Crystal record: Nb2Mo5 (R-3m)

Nb2Mo5 was built from Nb2W5 (R-3m) by replacing W by Mo.

Method
r2SCAN: meta-GGA DFT (VASP), gave the structure
PBEsol: plane-wave DFT (VASP), relaxed for itself
PET-OMat-S: machine-learned potential, relaxed for itself
optPBE-vdW: plane-wave DFT (VASP), relaxed for itself

Computing times, on virtual CPUs of a shared Intel Xeon server
Method | k-points | One run
r2SCAN (VASP) | 10×10×10 | 6.4 min on 2 CPUs
PBEsol (VASP) | 10×10×10 | 2.5 min on 2 CPUs
optPBE-vdW (VASP) | 10×10×10 | 2.7 min on 2 CPUs
PET-OMat-S | n/a | under 1 s on 1 CPU
One run is the wall time to compute the 7-atom cell from scratch, at fixed geometry with those k-points, plus any analysis of its bands, orbitals and charges, which differs between methods.

optPBE-vdW is a nonlocal van der Waals functional whose exchange was fitted to molecular dimers. The density of states is a broadened average over interpolated bands, and can be 20% or more from the value at the Fermi level itself.

Structure
data_Nb2Mo5
_symmetry_space_group_name_H-M 'R-3m'
_symmetry_Int_Tables_number 166
_cell_length_a 4.51
_cell_length_b 4.51
_cell_length_c 19.396
_cell_angle_alpha 90
_cell_angle_beta 90
_cell_angle_gamma 120
loop_
_atom_site_label
_atom_site_fract_x
_atom_site_fract_y
_atom_site_fract_z
Nb1 0 0 0.2857
Mo1 0 0 0
Mo2 0 0 0.1415
Mo3 0 0 0.4312

Properties
Property | r2SCAN | PBEsol | PET-OMat-S | optPBE-vdW
Formation energy (eV/atom) | −0.105 | −0.100 | −0.082 | −0.100
Volume per atom (Å³) | 16.27 | 15.89 | 16.44 | 16.49
Bulk modulus (GPa) | n/a | n/a | 229 | n/a
Density of states at E_F (states/eV per atom) | 0.47 | 0.50 | n/a | 0.53

It has no band gap in r2SCAN, and the states at the Fermi level are mainly Mo d and Nb d.

Stability
At 0 K, PET-OMat-S finds no imaginary vibration in a supercell of 56 atoms.